Crystal record: La2ZnVO6 (P4/mmm)

La2ZnVO6 was modelled from La2NiVO6 (P4/mmm; itself made from LaVO3 by substitution) by replacing Ni by Cu, then replacing Cu by Zn.

Method
Structure relaxed by PBEsol in the program VASP. Relaxed separately: the machine-learned potential MACE-MPA-0.

Computing times, on virtual CPUs of a shared server
Method | k-points | One run
PBEsol (VASP) | 8×8×4 | 3.1 min on 4 CPUs
MACE-MPA-0 | n/a | under 1 s on 1 CPU
One run is the wall time to compute the 10-atom cell from scratch, at fixed geometry with those k-points, plus any analysis of its bands, orbitals and charges, which differs between methods.

A machine-learned potential finds that this structure, once disturbed, distorts and gains at least 107 meV per atom. The density of states is a broadened average over interpolated bands, and can be 20% or more from the value at the Fermi level itself. PBEsol often misses the gap of magnetic compounds like this one. The spins were started parallel, and another order may lie lower.

Structure
{"space_group": "P4/mmm (No. 123)", "abc_angstrom": [3.844, 3.844, 7.91], "angles": [90, 90, 90], "sites": [["O", "2g", 0, 0, 0.2629], ["O", "2f", 0, 0.5, 0], ["O", "2e", 0, 0.5, 0.5], ["V", "1b", 0, 0, 0.5], ["Zn", "1a", 0, 0, 0], ["La", "2h", 0.5, 0.5, 0.2302]]}

Properties
Formation energy (eV/atom): PBEsol gives −2.769
Spin moment per atom (μB): PBEsol gives 0.08
Volume per atom (Å³): PBEsol gives 11.69, MACE-MPA-0 gives 12.24
Density of states at E_F (states/eV per atom): PBEsol gives 0.30

It has no band gap in PBEsol, and the states at the Fermi level are mainly V d.

Stability
At 0 K, MACE-MPA-0 finds it unstable, with imaginary vibration at the zone centre (down to 88i cm⁻¹).